Relaxed structures: TaMo3Se7Te

In TaMo3Se7Te at 4.5 GPa, every Ta atom was replaced by Nb or W. Each began in the structure of TaMo3Se7Te, and the atoms and the lattice relaxed at 4.5 GPa within its symmetry.

TaMo3Se7Te (P3m1), at 4.5 GPa, relaxed in LDA (Quantum ESPRESSO):
{"group": "P3m1", "cell": {"a": 3.269, "c": 24.434}, "sites": [["Mo", "1a", 0, 0, 0.8731], ["Mo", "1c", "2/3", "1/3", 0.1165], ["Mo", "1c", "2/3", "1/3", 0.6271], ["Se", "1a", 0, 0, 0.0506], ["Se", "1a", 0, 0, 0.56], ["Se", "1a", 0, 0, 0.6941], ["Se", "1c", "2/3", "1/3", 0.3101], ["Se", "1c", "2/3", "1/3", 0.4486], ["Se", "1c", "2/3", "1/3", 0.806], ["Se", "1c", "2/3", "1/3", 0.9401], ["Ta", "1a", 0, 0, 0.3793], ["Te", "1a", 0, 0, 0.1945]]}

TaMo3Se7Te (P3m1), at 4.5 GPa, relaxed in SCAN+rVV10 (VASP):
{"group": "P3m1", "cell": {"a": 3.31, "c": 25.081}, "sites": [["Mo", "1a", 0, 0, 0.8733], ["Mo", "1c", "2/3", "1/3", 0.1167], ["Mo", "1c", "2/3", "1/3", 0.6271], ["Se", "1a", 0, 0, 0.0523], ["Se", "1a", 0, 0, 0.5617], ["Se", "1a", 0, 0, 0.6925], ["Se", "1c", "2/3", "1/3", 0.3121], ["Se", "1c", "2/3", "1/3", 0.4467], ["Se", "1c", "2/3", "1/3", 0.8078], ["Se", "1c", "2/3", "1/3", 0.9385], ["Ta", "1a", 0, 0, 0.3794], ["Te", "1a", 0, 0, 0.1918]]}

TaMo3Se7Te (P3m1), at 4.5 GPa, relaxed in r2SCAN+rVV10 (VASP):
{"group": "P3m1", "cell": {"a": 3.328, "c": 25.061}, "sites": [["Mo", "1a", 0, 0, 0.8731], ["Mo", "1c", "2/3", "1/3", 0.1166], ["Mo", "1c", "2/3", "1/3", 0.6274], ["Se", "1a", 0, 0, 0.0521], ["Se", "1a", 0, 0, 0.5619], ["Se", "1a", 0, 0, 0.6927], ["Se", "1c", "2/3", "1/3", 0.3118], ["Se", "1c", "2/3", "1/3", 0.4469], ["Se", "1c", "2/3", "1/3", 0.8076], ["Se", "1c", "2/3", "1/3", 0.9384], ["Ta", "1a", 0, 0, 0.3794], ["Te", "1a", 0, 0, 0.1919]]}

NbMo3Se7Te (P3m1), at 4.5 GPa, relaxed in r2SCAN+D3(BJ) (our DFT code):
{"group": "P3m1", "cell": {"a": 3.32, "c": 24.915}, "sites": [["Mo", "1a", 0, 0, 0.8732], ["Mo", "1c", "2/3", "1/3", 0.1168], ["Mo", "1c", "2/3", "1/3", 0.6271], ["Nb", "1a", 0, 0, 0.3793], ["Se", "1a", 0, 0, 0.0522], ["Se", "1a", 0, 0, 0.5614], ["Se", "1a", 0, 0, 0.6927], ["Se", "1c", "2/3", "1/3", 0.3113], ["Se", "1c", "2/3", "1/3", 0.4472], ["Se", "1c", "2/3", "1/3", 0.8075], ["Se", "1c", "2/3", "1/3", 0.9388], ["Te", "1a", 0, 0, 0.1924]]}

NbMo3Se7Te (P3m1), at 4.5 GPa, relaxed in rVV10 (our DFT code):
{"group": "P3m1", "cell": {"a": 3.368, "c": 25.214}, "sites": [["Mo", "1a", 0, 0, 0.873], ["Mo", "1c", "2/3", "1/3", 0.1167], ["Mo", "1c", "2/3", "1/3", 0.6272], ["Nb", "1a", 0, 0, 0.3795], ["Se", "1a", 0, 0, 0.0516], ["Se", "1a", 0, 0, 0.561], ["Se", "1a", 0, 0, 0.6932], ["Se", "1c", "2/3", "1/3", 0.3111], ["Se", "1c", "2/3", "1/3", 0.4479], ["Se", "1c", "2/3", "1/3", 0.8068], ["Se", "1c", "2/3", "1/3", 0.939], ["Te", "1a", 0, 0, 0.1928]]}

NbMo3Se7Te (P3m1), at 4.5 GPa, relaxed in SCAN+rVV10 (VASP):
{"group": "P3m1", "cell": {"a": 3.312, "c": 25.052}, "sites": [["Mo", "1a", 0, 0, 0.8736], ["Mo", "1c", "2/3", "1/3", 0.1167], ["Mo", "1c", "2/3", "1/3", 0.6273], ["Nb", "1a", 0, 0, 0.3789], ["Se", "1a", 0, 0, 0.0523], ["Se", "1a", 0, 0, 0.5618], ["Se", "1a", 0, 0, 0.6927], ["Se", "1c", "2/3", "1/3", 0.3111], ["Se", "1c", "2/3", "1/3", 0.4467], ["Se", "1c", "2/3", "1/3", 0.8081], ["Se", "1c", "2/3", "1/3", 0.9389], ["Te", "1a", 0, 0, 0.1919]]}

NbMo3Se7Te (P3m1), at 4.5 GPa, relaxed in HSE06+D3(BJ) (our DFT code):
{"group": "P3m1", "cell": {"a": 3.25, "c": 24.27}, "sites": [["Mo", "1a", 0, 0, 0.8735], ["Mo", "1c", "2/3", "1/3", 0.1174], ["Mo", "1c", "2/3", "1/3", 0.6267], ["Nb", "1a", 0, 0, 0.3787], ["Se", "1a", 0, 0, 0.0511], ["Se", "1a", 0, 0, 0.5593], ["Se", "1a", 0, 0, 0.6941], ["Se", "1c", "2/3", "1/3", 0.3089], ["Se", "1c", "2/3", "1/3", 0.4487], ["Se", "1c", "2/3", "1/3", 0.806], ["Se", "1c", "2/3", "1/3", 0.9408], ["Te", "1a", 0, 0, 0.195]]}

WMo3Se7Te (P3m1), at 4.5 GPa, relaxed in r2SCAN+D3(BJ) (our DFT code):
{"group": "P3m1", "cell": {"a": 3.281, "c": 25.139}, "sites": [["Mo", "1a", 0, 0, 0.8724], ["Mo", "1c", "2/3", "1/3", 0.1175], ["Mo", "1c", "2/3", "1/3", 0.6266], ["Se", "1a", 0, 0, 0.0525], ["Se", "1a", 0, 0, 0.561], ["Se", "1a", 0, 0, 0.6922], ["Se", "1c", "2/3", "1/3", 0.314], ["Se", "1c", "2/3", "1/3", 0.446], ["Se", "1c", "2/3", "1/3", 0.8068], ["Se", "1c", "2/3", "1/3", 0.9381], ["Te", "1a", 0, 0, 0.1928], ["W", "1a", 0, 0, 0.38]]}

WMo3Se7Te (P3m1), at 4.5 GPa, relaxed in rVV10 (our DFT code):
{"group": "P3m1", "cell": {"a": 3.331, "c": 25.421}, "sites": [["Mo", "1a", 0, 0, 0.8723], ["Mo", "1c", "2/3", "1/3", 0.1175], ["Mo", "1c", "2/3", "1/3", 0.6266], ["Se", "1a", 0, 0, 0.0519], ["Se", "1a", 0, 0, 0.5605], ["Se", "1a", 0, 0, 0.6927], ["Se", "1c", "2/3", "1/3", 0.3136], ["Se", "1c", "2/3", "1/3", 0.4467], ["Se", "1c", "2/3", "1/3", 0.8063], ["Se", "1c", "2/3", "1/3", 0.9385], ["Te", "1a", 0, 0, 0.1932], ["W", "1a", 0, 0, 0.3801]]}

WMo3Se7Te (P3m1), at 4.5 GPa, relaxed in LDA (Quantum ESPRESSO):
{"group": "P3m1", "cell": {"a": 3.233, "c": 24.686}, "sites": [["Mo", "1a", 0, 0, 0.8722], ["Mo", "1c", "2/3", "1/3", 0.1171], ["Mo", "1c", "2/3", "1/3", 0.6266], ["Se", "1a", 0, 0, 0.0508], ["Se", "1a", 0, 0, 0.5597], ["Se", "1a", 0, 0, 0.6937], ["Se", "1c", "2/3", "1/3", 0.3126], ["Se", "1c", "2/3", "1/3", 0.4477], ["Se", "1c", "2/3", "1/3", 0.8053], ["Se", "1c", "2/3", "1/3", 0.9393], ["Te", "1a", 0, 0, 0.1946], ["W", "1a", 0, 0, 0.3802]]}

WMo3Se7Te (P3m1), at 4.5 GPa, relaxed in SCAN+rVV10 (VASP):
{"group": "P3m1", "cell": {"a": 3.271, "c": 25.293}, "sites": [["Mo", "1a", 0, 0, 0.8729], ["Mo", "1c", "2/3", "1/3", 0.1174], ["Mo", "1c", "2/3", "1/3", 0.6267], ["Se", "1a", 0, 0, 0.0525], ["Se", "1a", 0, 0, 0.5613], ["Se", "1a", 0, 0, 0.6921], ["Se", "1c", "2/3", "1/3", 0.3142], ["Se", "1c", "2/3", "1/3", 0.4454], ["Se", "1c", "2/3", "1/3", 0.8074], ["Se", "1c", "2/3", "1/3", 0.9383], ["Te", "1a", 0, 0, 0.1921], ["W", "1a", 0, 0, 0.3798]]}

WMo3Se7Te (P3m1), at 4.5 GPa, relaxed in r2SCAN+rVV10 (VASP):
{"group": "P3m1", "cell": {"a": 3.289, "c": 25.25}, "sites": [["Mo", "1a", 0, 0, 0.8724], ["Mo", "1c", "2/3", "1/3", 0.1176], ["Mo", "1c", "2/3", "1/3", 0.6265], ["Se", "1a", 0, 0, 0.0526], ["Se", "1a", 0, 0, 0.5611], ["Se", "1a", 0, 0, 0.6921], ["Se", "1c", "2/3", "1/3", 0.3142], ["Se", "1c", "2/3", "1/3", 0.4459], ["Se", "1c", "2/3", "1/3", 0.8069], ["Se", "1c", "2/3", "1/3", 0.9379], ["Te", "1a", 0, 0, 0.1927], ["W", "1a", 0, 0, 0.38]]}

WMo3Se7Te (P3m1), at 4.5 GPa, relaxed in HSE06+D3(BJ) (our DFT code):
{"group": "P3m1", "cell": {"a": 3.215, "c": 24.497}, "sites": [["Mo", "1a", 0, 0, 0.8726], ["Mo", "1c", "2/3", "1/3", 0.1179], ["Mo", "1c", "2/3", "1/3", 0.6264], ["Se", "1a", 0, 0, 0.0512], ["Se", "1a", 0, 0, 0.5591], ["Se", "1a", 0, 0, 0.6938], ["Se", "1c", "2/3", "1/3", 0.3115], ["Se", "1c", "2/3", "1/3", 0.4476], ["Se", "1c", "2/3", "1/3", 0.8053], ["Se", "1c", "2/3", "1/3", 0.94], ["Te", "1a", 0, 0, 0.195], ["W", "1a", 0, 0, 0.3795]]}
